Relaxed structures: BaCeI4

In BaCeI4, one Ba atom in 4 was replaced by Sr or La. All runs used one cell of 24 atoms, in which the atoms and the lattice relaxed.

Sr substituting for Ba in BaCeI4 (C2/c), 1 in 4, spin-polarized, relaxed in PBEsol (GPAW):
24
Lattice="-1.1898 -7.4022 -6.1404 -1.1898 7.4022 -6.1404 10.1615 0 -0.0825" pbc="T T T"
I 4.861 -0.937 -11.006
Ce 1.728 -0.008 -10.777
I -1.405 -0.937 -10.547
I -0.056 2.581 -9.749
I 1.583 -2.612 -8.75
I 2.931 0.946 -7.855
Ba 4.869 -1.998 -7.742
Ce -0.198 0.009 -7.676
Ba -0.223 5.404 -7.671
I 6.843 0.969 -7.539
I 8.162 -2.571 -6.748
I 3.064 4.79 -6.663
I 4.703 -4.821 -5.664
I -0.274 2.57 -5.558
I 0.995 -0.925 -4.798
Ba 7.999 -5.402 -4.677
Ce 7.999 -0.007 -4.677
Sr 2.918 1.951 -4.636
I 4.841 -0.925 -4.475
I 6.11 2.57 -3.715
I 7.836 -2.571 -2.607
I 9.155 0.969 -1.816
Ce 6.034 0.009 -1.596
I 2.905 0.946 -1.418

La substituting for Ba in BaCeI4 (C2/c), 1 in 4, spin-polarized, relaxed in PBEsol (GPAW) (doubtful):
24
Lattice="-1.1226 -7.354 -6.104 -1.1226 7.354 -6.104 10.1358 0 -0.1886" pbc="T T T"
I 4.959 -0.924 -11.043
Ce 1.836 -0.006 -10.753
I -1.286 -0.924 -10.462
I 0.072 2.595 -9.7
I 1.7 -2.656 -8.762
Ba 4.995 -2 -7.811
I 3.058 0.938 -7.822
Ce -0.059 0.045 -7.609
I 6.944 0.98 -7.593
Ba -0.2 5.354 -7.591
I 8.276 -2.553 -6.815
I 3.095 4.698 -6.64
I 4.723 -4.759 -5.701
I -0.18 2.552 -5.443
Ba 8.027 -5.353 -4.743
I 1.067 -0.904 -4.741
Ce 8.027 -0.008 -4.743
I 4.85 -0.904 -4.557
La 2.959 1.867 -4.649
I 6.098 2.552 -3.854
I 7.778 -2.553 -2.671
I 9.11 0.98 -1.893
Ce 5.976 0.045 -1.689
I 2.86 0.938 -1.475
